Relaxed structures: Cd2GeAs4

In Cd2GeAs4, one Cd atom in 8 was replaced by Ag, In or Hg. All runs used one cell of 28 atoms, in which the atoms and the lattice relaxed.

Cd2GeAs4 (Pnma), relaxed in r2SCAN+SOC (our DFT code):
{"group": "Pnma", "cell": {"a": 7.292, "b": 7.478, "c": 12.725}, "sites": [["As", "4c", 0.0945, 0.25, 0.9625], ["As", "4c", 0.1103, 0.25, 0.4215], ["As", "8d", 0.0439, 0.5103, 0.6749], ["Cd", "8d", 0.0952, 0.0203, 0.1297], ["Ge", "4c", 0.0816, 0.75, 0.4186]]}

Cd2GeAs4 (Pnma), relaxed in HSE06 (our DFT code):
{"group": "Pnma", "cell": {"a": 7.303, "b": 7.48, "c": 12.742}, "sites": [["As", "4c", 0.0941, 0.25, 0.9638], ["As", "4c", 0.1095, 0.25, 0.4221], ["As", "8d", 0.0429, 0.5104, 0.6742], ["Cd", "8d", 0.0955, 0.0184, 0.1303], ["Ge", "4c", 0.0828, 0.75, 0.4192]]}

Cd2GeAs4 (Pnma), relaxed in LDA (CP2K):
{"group": "Pnma", "cell": {"a": 7.095, "b": 7.376, "c": 12.585}, "sites": [["As", "4c", 0.0882, 0.25, 0.9586], ["As", "4c", 0.1206, 0.25, 0.4249], ["As", "8d", 0.0449, 0.5146, 0.6743], ["Cd", "8d", 0.0909, 0.0297, 0.1305], ["Ge", "4c", 0.0803, 0.75, 0.417]]}

Ag substituting for Cd in Cd2GeAs4 (Pnma), 1 in 8, relaxed in r2SCAN (our DFT code):
28
Lattice="7.2597 0.037 0.001 0.0382 7.434 -0.0103 0.002 -0.0176 12.7148" pbc="T T T"
As 6.611 5.635 0.528
As 4.458 1.874 1.031
Ge 4.225 5.621 1.019
Ag 0.651 0.277 1.631
Cd 0.681 3.46 1.678
As 3.245 0.129 2.223
As 3.323 3.675 2.217
As 6.995 0.084 4.044
As 6.97 3.654 4.151
Cd 4.345 0.144 4.656
Cd 4.333 3.584 4.686
As 0.821 1.807 5.347
Ge 0.617 5.573 5.316
As 2.971 5.593 5.898
As 4.336 1.849 6.793
Ge 6.684 1.868 7.391
As 6.472 5.609 7.353
Cd 2.949 3.85 7.998
Cd 2.985 7.297 8.008
As 0.325 3.778 8.582
As 0.354 7.335 8.596
As 3.981 3.811 10.471
As 4.005 7.357 10.478
Cd 6.601 3.924 11.097
Cd 6.636 7.258 11.097
Ge 3.083 1.872 11.68
As 2.83 5.59 11.684
As 0.716 1.84 12.226

Ag substituting for Cd in Cd2GeAs4 (Pnma), 1 in 8, relaxed in PBEsol (our DFT code):
28
Lattice="7.1087 0.0403 0.0009 0.0409 7.4003 -0.0081 0.0016 -0.0139 12.6387" pbc="T T T"
As 6.532 5.613 0.599
As 4.433 1.853 1.006
Ge 4.13 5.595 1.044
Ag 0.585 0.338 1.599
Cd 0.629 3.362 1.674
As 3.141 0.162 2.199
As 3.246 3.618 2.2
As 6.837 0.134 4
As 6.814 3.613 4.136
Cd 4.219 0.228 4.615
Cd 4.205 3.499 4.661
As 0.87 1.799 5.337
Ge 0.59 5.562 5.26
As 2.96 5.581 5.799
As 4.2 1.84 6.809
As 6.275 5.6 7.287
Ge 6.561 1.867 7.371
Cd 2.923 3.91 7.943
Cd 2.962 7.187 7.967
As 0.333 3.805 8.529
As 0.363 7.271 8.552
As 3.913 3.835 10.409
As 3.942 7.288 10.425
Cd 6.5 3.987 11.038
Cd 6.539 7.157 11.043
Ge 3.04 1.868 11.59
As 2.713 5.567 11.647
As 0.661 1.834 12.101

Ag substituting for Cd in Cd2GeAs4 (Pnma), 1 in 8, relaxed in HSE06 (our DFT code):
28
Lattice="7.2606 0.035 0.011 0.0362 7.4307 -0.0144 0.0195 -0.0246 12.7622" pbc="T T T"
As 6.619 5.621 0.488
As 4.459 1.874 1.017
Ge 4.243 5.614 1.013
Ag 0.669 0.223 1.644
Cd 0.699 3.507 1.7
As 3.274 0.129 2.222
As 3.347 3.671 2.221
As 7.012 0.076 4.082
As 6.986 3.648 4.19
Cd 4.354 0.132 4.669
Cd 4.343 3.59 4.704
Ge 0.629 5.571 5.348
As 0.827 1.8 5.369
As 2.985 5.59 5.932
As 4.337 1.841 6.814
Ge 6.688 1.863 7.415
As 6.482 5.605 7.386
Cd 2.961 3.836 8.036
Cd 2.994 7.296 8.053
As 0.329 3.775 8.594
As 0.354 7.334 8.615
As 3.975 3.798 10.522
As 3.995 7.343 10.536
Cd 6.604 3.88 11.119
Cd 6.633 7.28 11.13
Ge 3.074 1.865 11.739
As 2.843 5.573 11.749
As 0.714 1.84 12.318

Ag substituting for Cd in Cd2GeAs4 (Pnma), 1 in 8, relaxed in LDA (CP2K):
28
Lattice="7.0118 0.0395 -0.0011 0.0399 7.3438 -0.0059 -0.0019 -0.0099 12.5929" pbc="T T T"
As 6.455 5.571 0.602
As 4.393 1.827 0.99
Ge 4.073 5.548 1.044
Ag 0.551 0.353 1.601
Cd 0.605 3.329 1.677
As 3.091 0.152 2.18
As 3.203 3.585 2.179
As 6.745 0.141 3.998
As 6.723 3.594 4.13
Cd 4.147 0.23 4.584
Cd 4.132 3.466 4.63
Ge 0.582 5.526 5.241
As 0.872 1.795 5.34
As 2.931 5.537 5.778
As 4.125 1.829 6.783
As 6.169 5.564 7.239
Ge 6.465 1.859 7.343
Cd 2.892 3.886 7.931
Cd 2.935 7.126 7.951
As 0.319 3.781 8.489
As 0.353 7.223 8.509
As 3.857 3.804 10.385
As 3.884 7.233 10.399
Cd 6.428 3.972 10.986
Cd 6.465 7.095 10.989
Ge 3.002 1.853 11.55
As 2.658 5.524 11.624
As 0.642 1.824 12.05

In substituting for Cd in Cd2GeAs4 (Pnma), 1 in 8, relaxed in r2SCAN (our DFT code):
28
Lattice="7.3298 -0.013 0.0063 -0.0135 7.5062 0.0144 0.0111 0.0243 12.7181" pbc="T T T"
As 6.619 5.627 0.515
As 4.463 1.87 1.01
Ge 4.216 5.606 1.067
In 0.702 0.154 1.644
Cd 0.713 3.633 1.648
As 3.348 0.076 2.246
As 3.325 3.646 2.259
As 6.984 3.665 4.125
As 6.97 0.085 4.151
Cd 4.363 3.584 4.744
Cd 4.319 0.212 4.763
As 0.816 1.896 5.328
Ge 0.579 5.623 5.32
As 2.961 5.631 5.854
As 4.382 1.892 6.899
Ge 6.77 1.863 7.402
As 6.526 5.618 7.387
Cd 2.99 3.953 8.019
Cd 2.977 7.33 8.017
As 0.358 3.832 8.581
As 0.346 7.424 8.588
As 3.989 3.871 10.515
As 3.989 7.436 10.509
Cd 6.619 3.924 11.049
Cd 6.616 7.354 11.052
Ge 3.097 1.889 11.678
As 2.842 5.656 11.736
As 0.703 1.894 12.237

In substituting for Cd in Cd2GeAs4 (Pnma), 1 in 8, relaxed in PBEsol (our DFT code):
28
Lattice="7.207 -0.0099 0.0058 -0.0102 7.4581 0.0145 0.0101 0.0244 12.6446" pbc="T T T"
As 6.538 5.59 0.556
As 4.45 1.856 0.981
Ge 4.127 5.567 1.076
In 0.663 0.224 1.639
Cd 0.679 3.552 1.634
As 3.286 0.109 2.242
As 3.259 3.584 2.251
As 6.826 0.118 4.134
As 6.854 3.606 4.095
Cd 4.207 0.287 4.744
Cd 4.266 3.492 4.723
As 0.86 1.878 5.316
Ge 0.551 5.583 5.27
As 2.947 5.596 5.763
As 4.275 1.886 6.921
As 6.36 5.582 7.328
Ge 6.676 1.851 7.38
Cd 2.975 4.007 7.971
Cd 2.959 7.216 7.964
As 0.373 3.841 8.533
As 0.359 7.338 8.544
As 3.94 7.353 10.44
As 3.941 3.883 10.451
Cd 6.543 3.982 10.983
Cd 6.537 7.247 10.996
Ge 3.06 1.878 11.586
As 2.733 5.622 11.681
As 0.655 1.892 12.106

In substituting for Cd in Cd2GeAs4 (Pnma), 1 in 8, relaxed in HSE06 (our DFT code):
28
Lattice="7.336 -0.0122 -0.0009 -0.0127 7.5025 0.0124 -0.0014 0.0209 12.7463" pbc="T T T"
As 6.632 5.622 0.49
As 4.472 1.872 1.008
Ge 4.234 5.602 1.052
In 0.718 0.136 1.643
Cd 0.715 3.641 1.659
As 3.37 0.074 2.241
As 3.338 3.647 2.252
As 7.002 3.663 4.139
As 6.998 0.09 4.155
Cd 4.372 3.61 4.745
Cd 4.341 0.17 4.765
Ge 0.587 5.623 5.337
As 0.814 1.896 5.358
As 2.959 5.626 5.898
As 4.374 1.887 6.876
Ge 6.752 1.864 7.397
As 6.519 5.623 7.367
Cd 2.963 3.912 8.041
Cd 2.955 7.358 8.039
As 0.321 3.835 8.583
As 0.315 7.422 8.593
As 3.963 3.863 10.544
As 3.97 7.43 10.538
Cd 6.605 3.9 11.058
Cd 6.607 7.367 11.065
Ge 3.083 1.884 11.719
As 2.833 5.652 11.768
As 0.693 1.89 12.279

In substituting for Cd in Cd2GeAs4 (Pnma), 1 in 8, relaxed in LDA (CP2K):
28
Lattice="7.1241 -0.0078 0.0045 -0.008 7.3914 0.0121 0.0077 0.0203 12.5921" pbc="T T T"
As 6.473 5.539 0.556
As 4.413 1.837 0.958
Ge 4.083 5.518 1.066
In 0.636 0.241 1.641
Cd 0.658 3.505 1.645
As 3.243 0.103 2.219
As 3.224 3.557 2.229
As 6.746 0.111 4.126
As 6.775 3.578 4.091
Cd 4.145 0.294 4.705
Cd 4.203 3.45 4.687
Ge 0.55 5.532 5.249
As 0.863 1.855 5.313
As 2.925 5.545 5.737
As 4.215 1.866 6.893
Ge 6.595 1.835 7.345
As 6.273 5.534 7.276
Cd 2.953 3.976 7.95
Cd 2.938 7.142 7.945
As 0.368 3.8 8.483
As 0.354 7.277 8.497
As 3.895 3.838 10.415
As 3.897 7.289 10.406
Cd 6.481 3.958 10.919
Cd 6.478 7.173 10.938
Ge 3.024 1.858 11.54
As 2.686 5.567 11.648
As 0.639 1.877 12.044

Hg substituting for Cd in Cd2GeAs4 (Pnma), 1 in 8, relaxed in r2SCAN (our DFT code):
28
Lattice="7.2967 -0.0089 -0.0017 -0.0092 7.4694 0.0082 -0.0031 0.0137 12.7494" pbc="T T T"
As 6.609 5.602 0.487
As 4.454 1.88 0.988
Ge 4.241 5.595 1.03
Cd 0.68 3.566 1.65
Hg 0.734 0.165 1.708
As 3.364 0.08 2.225
As 3.314 3.656 2.225
As 6.968 3.656 4.141
As 6.964 0.074 4.157
Cd 4.324 0.16 4.735
Cd 4.334 3.586 4.713
Ge 0.585 5.603 5.345
As 0.797 1.878 5.377
As 2.945 5.599 5.903
As 4.333 1.877 6.855
Ge 6.696 1.863 7.411
As 6.48 5.594 7.378
Cd 2.945 3.892 8.04
Cd 2.938 7.324 8.034
As 0.311 3.813 8.611
As 0.305 7.394 8.608
As 3.965 3.826 10.524
As 3.955 7.404 10.521
Cd 6.601 3.891 11.103
Cd 6.586 7.31 11.095
Ge 3.043 1.877 11.705
As 2.829 5.614 11.749
As 0.683 1.86 12.264

Hg substituting for Cd in Cd2GeAs4 (Pnma), 1 in 8, relaxed in PBEsol (our DFT code):
28
Lattice="7.1759 -0.0117 -0.001 -0.0119 7.429 0.0121 -0.0018 0.0205 12.6722" pbc="T T T"
As 6.537 5.573 0.528
As 4.44 1.871 0.963
Ge 4.159 5.564 1.045
Cd 0.642 3.485 1.637
Hg 0.701 0.221 1.696
As 3.303 0.109 2.218
As 3.245 3.603 2.214
As 6.84 0.109 4.133
As 6.841 3.608 4.113
Cd 4.231 0.222 4.712
Cd 4.238 3.507 4.684
Ge 0.561 5.576 5.299
As 0.843 1.877 5.366
As 2.932 5.567 5.826
As 4.224 1.875 6.859
As 6.312 5.561 7.317
Ge 6.598 1.854 7.386
Cd 2.917 3.938 7.997
Cd 2.911 7.228 7.983
As 0.315 3.827 8.568
As 0.308 7.324 8.559
As 3.909 3.845 10.463
As 3.894 7.339 10.455
Cd 6.515 3.927 11.046
Cd 6.493 7.209 11.025
Ge 3.005 1.873 11.619
As 2.722 5.59 11.703
As 0.634 1.846 12.152

Hg substituting for Cd in Cd2GeAs4 (Pnma), 1 in 8, relaxed in r2SCAN+SOC (our DFT code):
28
Lattice="7.2907 -0.0121 -0.002 -0.0124 7.4692 0.0104 -0.0035 0.0175 12.7401" pbc="T T T"
As 6.605 5.606 0.494
As 4.449 1.877 0.99
Ge 4.236 5.594 1.032
Cd 0.676 3.564 1.65
Hg 0.734 0.166 1.71
As 3.352 0.077 2.223
As 3.308 3.654 2.224
As 6.96 0.076 4.148
As 6.959 3.657 4.137
Cd 4.32 0.162 4.728
Cd 4.326 3.586 4.709
Ge 0.582 5.606 5.34
As 0.797 1.883 5.371
As 2.942 5.6 5.899
As 4.328 1.878 6.849
Ge 6.691 1.861 7.405
As 6.472 5.591 7.373
Cd 2.943 3.894 8.035
Cd 2.933 7.323 8.029
As 0.31 3.815 8.607
As 0.302 7.395 8.602
As 3.962 3.827 10.518
As 3.947 7.405 10.515
Cd 6.597 3.891 11.102
Cd 6.576 7.307 11.086
Ge 3.039 1.878 11.699
As 2.824 5.614 11.742
As 0.679 1.856 12.262

Hg substituting for Cd in Cd2GeAs4 (Pnma), 1 in 8, relaxed in HSE06 (our DFT code):
28
Lattice="7.3022 -0.0116 -0.0018 -0.012 7.4738 0.009 -0.0032 0.0151 12.7556" pbc="T T T"
As 6.619 5.611 0.476
As 4.45 1.877 0.981
Ge 4.251 5.597 1.026
Hg 0.735 0.146 1.719
Cd 0.681 3.586 1.655
As 3.366 0.078 2.216
As 3.322 3.655 2.216
As 6.98 0.077 4.167
As 6.978 3.657 4.151
Cd 4.33 0.147 4.727
Cd 4.337 3.6 4.708
As 0.794 1.885 5.387
Ge 0.592 5.608 5.353
As 2.951 5.602 5.919
As 4.332 1.878 6.843
Ge 6.693 1.863 7.408
As 6.488 5.594 7.372
Cd 2.936 7.34 8.044
Cd 2.946 3.882 8.052
As 0.304 3.819 8.608
As 0.296 7.398 8.6
As 3.961 3.828 10.541
As 3.945 7.406 10.536
Cd 6.606 3.876 11.108
Cd 6.584 7.326 11.089
Ge 3.034 1.877 11.719
As 2.835 5.614 11.765
As 0.676 1.855 12.293

Hg substituting for Cd in Cd2GeAs4 (Pnma), 1 in 8, relaxed in LDA (CP2K):
28
Lattice="7.0963 -0.01 -0.0006 -0.0102 7.3659 0.0116 -0.0011 0.0195 12.609" pbc="T T T"
As 6.475 5.525 0.53
As 4.406 1.855 0.939
Ge 4.116 5.519 1.042
Cd 0.625 3.444 1.643
Hg 0.68 0.226 1.693
As 3.266 0.109 2.198
As 3.212 3.574 2.193
As 6.767 0.108 4.122
As 6.768 3.58 4.104
Cd 4.182 3.47 4.648
Cd 4.176 0.228 4.674
Ge 0.56 5.529 5.271
As 0.849 1.86 5.36
As 2.911 5.521 5.795
As 4.17 1.859 6.828
As 6.229 5.516 7.259
Ge 6.522 1.839 7.35
Cd 2.896 3.912 7.969
Cd 2.89 7.159 7.957
As 0.31 3.793 8.513
As 0.305 7.263 8.506
As 3.864 3.813 10.422
As 3.852 7.278 10.414
Cd 6.454 3.903 10.976
Cd 6.434 7.142 10.959
Ge 2.971 1.857 11.561
As 2.679 5.544 11.667
As 0.62 1.831 12.087
